Relaxed structures: TiZn

Films of TiZn with (110) faces were cut to different thicknesses. Each has the bulk's composition, and bare surfaces. The in-plane lattice was held at the bulk's, and all atoms relaxed.

The (110) surface of TiZn (Pm-3m), 4.4 Å film, relaxed in PBEsol (GPAW):
4
Lattice="3.0984 0 0 0 4.3818 0 0 0 15.1899" pbc="T T F"
Zn 1.549 0 6.082
Ti 0 2.191 6.96
Ti 0 0 8.23
Zn 1.549 2.191 9.108

The (110) surface of TiZn (Pm-3m), 6.6 Å film, relaxed in PBEsol (GPAW):
6
Lattice="3.0984 0 0 0 4.3818 0 0 0 17.3799" pbc="T T F"
Zn 1.549 0 6.445
Ti 0 2.191 6.561
Ti 0 0 8.69
Zn 1.549 2.191 8.69
Ti 0 2.191 10.819
Zn 1.549 0 10.935

The (110) surface of TiZn (Pm-3m), 8.8 Å film, relaxed in PBEsol (GPAW):
8
Lattice="3.0984 0 0 0 4.3818 0 0 0 19.5698" pbc="T T F"
Zn 1.549 0 6.268
Ti 0 2.191 6.614
Ti 0 0 8.539
Zn 1.549 2.191 8.85
Zn 1.549 0 10.72
Ti 0 2.191 11.031
Ti 0 0 12.956
Zn 1.549 2.191 13.302

The (110) surface of TiZn (Pm-3m), 10.9 Å film, relaxed in PBEsol (GPAW):
10
Lattice="3.0984 0 0 0 4.3818 0 0 0 21.7598" pbc="T T F"
Zn 1.549 0 6.483
Ti 0 2.191 6.48
Ti 0 0 8.679
Zn 1.549 2.191 8.68
Zn 1.549 0 10.88
Ti 0 2.191 10.88
Ti 0 0 13.081
Zn 1.549 2.191 13.079
Zn 1.549 0 15.277
Ti 0 2.191 15.28
